Y3PSb2 (I4/mmm)

The starting structure is a calculated one from the Alexandria database (agm005834917).

How was it computed?
r2SCAN: meta-GGA DFT (our DFT code), gave the structure
PBEsol: plane-wave DFT (our DFT code), relaxed for itself
PET-OMAD-S: machine-learned potential, relaxed for itself
MN12-SX: hybrid DFT (VASP), at the r2SCAN geometry

Computing times, on virtual CPUs of a shared AMD EPYC server
Method | k-points | One run
r2SCAN (our DFT code) | 9×9×9 | 64 s on 1 CPU
r2SCAN (VASP) | 9×9×9 | not given
PBEsol (our DFT code) | 9×9×9 | 45 s on 1 CPU
MS1 (VASP) | 9×9×9 | not given
TPSS (VASP) | 9×9×9 | not given
MN12-SX (VASP) | 8×8×8 | not given
HSE06 (our DFT code) | 9×9×9 | 46 s on 12 CPUs
PET-OMAD-S | n/a | under 1 s on 1 CPU
One run is the wall time to compute the 6-atom cell from scratch, at fixed geometry with those k-points, plus any analysis of its bands, orbitals and charges, which differs between methods. MN12-SX (VASP) takes its exact exchange from every second k-point along each axis.

The formation energy's elemental references include orthorhombic P. MN12-SX tends to make a metal's bands too wide and its moments too large, so a GGA is often nearer to measurement. MN12-SX is a screened hybrid meta-GGA of the Minnesota family, fitted to molecules and solids. The density of states is a broadened average over interpolated bands, and can be 20% or more from the value at the Fermi level itself.

Where are the atoms?
data_Y3PSb2
_symmetry_space_group_name_H-M 'I4/mmm'
_symmetry_Int_Tables_number 139
_cell_length_a 4.282
_cell_length_b 4.282
_cell_length_c 18.074
_cell_angle_alpha 90
_cell_angle_beta 90
_cell_angle_gamma 90
loop_
_atom_site_label
_atom_site_fract_x
_atom_site_fract_y
_atom_site_fract_z
P1 0 0 0.5
Y1 0 0 0
Y2 0 0 0.3437
Sb1 0 0 0.1684

What does the calculation predict?
Formation energy (eV/atom): r2SCAN gives −1.511, PBEsol gives −1.308, PET-OMAD-S gives −1.315
Volume per atom (Å³): r2SCAN gives 27.62, PBEsol gives 26.40, PET-OMAD-S gives 26.39
Bulk modulus (GPa): PET-OMAD-S gives 69
Density of states within 0.4 eV of E_F (states/eV per atom): r2SCAN gives 0.12, PBEsol gives 0.16, MN12-SX gives 0.07

It has no band gap in r2SCAN, and the states at the Fermi level are mainly Y d and Sb p. It has none in MN12-SX or HSE06 either.

What is known of its stability?
At 0 K, PBEsol finds no imaginary vibration at the zone centre.